Relaxed structures: YNbO4

Films of YNbO4 with (100) faces were cut to different thicknesses. Each has the bulk's composition, and bare surfaces. Indices refer to the conventional cell of the ordered crystal (P21). The in-plane lattice was held at the bulk's, and all atoms relaxed.

The (100) surface of YNbO4 (P21), 5.1 Å film, relaxed in PBEsol (VASP):
12
Lattice="5.177 0 0 0 5.3331 0 0 0 17.6731" pbc="T T F"
O 3.679 1.791 6.662
O 3.563 4.373 6.71
Y 4.938 0.368 7.667
Nb 3.057 3.03 7.842
O 1.451 1.803 8.422
O 1.432 4.272 8.444
O 4.02 1.78 9.229
O 4.039 4.249 9.251
Nb 0.469 3.021 9.831
Y 2.35 0.351 10.006
O 0.974 1.679 10.963
O 1.09 4.261 11.011

The (100) surface of YNbO4 (P21), 10.2 Å film, relaxed in PBEsol (VASP):
24
Lattice="5.177 0 0 0 5.3331 0 0 0 22.7809" pbc="T T F"
O 3.776 1.899 6.593
O 3.294 4.493 6.807
Y 4.938 0.333 7.621
Nb 2.998 2.981 7.829
O 1.417 1.795 8.422
O 1.316 4.203 8.601
O 4.007 1.694 9.13
O 4.075 4.145 9.175
Nb 0.376 2.941 9.94
Y 2.469 0.259 9.976
O 0.762 1.26 10.823
O 1.633 3.734 11.14
O 4.222 3.037 11.641
O 3.351 0.177 11.958
Y 5.057 1.179 12.805
Nb 2.965 3.83 12.841
O 1.487 2.626 13.606
O 1.418 5.077 13.651
O 3.904 2.567 14.18
O 4.006 4.976 14.359
Nb 0.41 3.789 14.952
Y 2.35 1.104 15.16
O 0.705 2.277 15.974
O 1.187 4.872 16.188

The (100) surface of YNbO4 (P21), 15.3 Å film, relaxed in PBEsol (VASP):
36
Lattice="5.177 0 0 0 5.3331 0 0 0 27.8887" pbc="T T F"
O 3.764 1.892 6.583
O 3.266 4.486 6.801
Y 4.92 0.323 7.615
Nb 2.975 2.969 7.817
O 1.396 1.786 8.405
O 1.296 4.194 8.609
O 3.982 1.684 9.119
O 4.055 4.133 9.162
Nb 0.35 2.928 9.932
Y 2.462 0.243 9.982
O 0.722 1.222 10.786
O 1.618 3.702 11.144
O 4.21 3.033 11.615
O 3.261 0.198 12.007
Y 5.107 1.116 12.789
Nb 2.945 3.788 12.833
O 1.484 2.596 13.633
O 1.368 4.978 13.763
O 3.956 2.511 14.125
O 4.073 4.894 14.256
Y 2.519 1.04 15.1
Nb 0.357 3.701 15.055
O 0.672 1.958 15.881
O 1.622 4.456 16.273
O 4.206 3.787 16.745
O 3.311 0.934 17.102
Y 5.05 1.913 17.907
Nb 2.939 4.561 17.957
O 1.467 3.357 18.727
O 1.393 0.472 18.769
O 3.884 3.295 19.279
O 3.985 0.37 19.483
Nb 0.387 4.52 20.072
Y 2.332 1.833 20.274
O 0.677 3.003 21.088
O 1.176 0.264 21.306
